Computed properties of Rb3CoF6 (I4/mmm)

Rb3CoF6 was built from Rb3FeF6 (I4/mmm) by replacing Fe by Co.

Method
PBEsol: plane-wave DFT (VASP), gave the structure
PET-OMat-S: machine-learned potential, relaxed for itself

Computing times, on virtual CPUs of a shared server
Method | k-points | One run
PBEsol (VASP) | 7×7×7 | 3.5 min on 8 CPUs
PET-OMat-S | n/a | under 1 s on 1 CPU
One run is the wall time to compute the 10-atom cell from scratch, at fixed geometry with those k-points, plus any analysis of its bands, orbitals and charges, which differs between methods.

A machine-learned potential finds that this structure, once disturbed, distorts and gains at least 68 meV per atom. PBEsol often misses the gap of magnetic compounds like this one. The spins were started parallel, and another order may lie lower.

Structure
data_Rb3CoF6
_symmetry_space_group_name_H-M 'I4/mmm'
_symmetry_Int_Tables_number 139
_cell_length_a 6.325
_cell_length_b 6.325
_cell_length_c 9.464
_cell_angle_alpha 90
_cell_angle_beta 90
_cell_angle_gamma 90
loop_
_atom_site_label
_atom_site_fract_x
_atom_site_fract_y
_atom_site_fract_z
F1 0 0.2969 0
F2 0 0 0.2155
Co1 0 0 0
Rb1 0 0.5 0.25
Rb2 0 0 0.5

Co has 6 F at 1.88 to 2.04 Å.

Stability
At 0 K, PET-OMat-S finds it unstable, with imaginary vibration at the zone centre (down to 109i cm⁻¹).

Properties
Property | Method and value
Formation energy (eV/atom) | PBEsol gives −2.347
Spin moment per atom (μB) | PBEsol gives 0.40
Volume per atom (Å³) | PBEsol gives 18.93, PET-OMat-S gives 19.40

It has no band gap in PBEsol.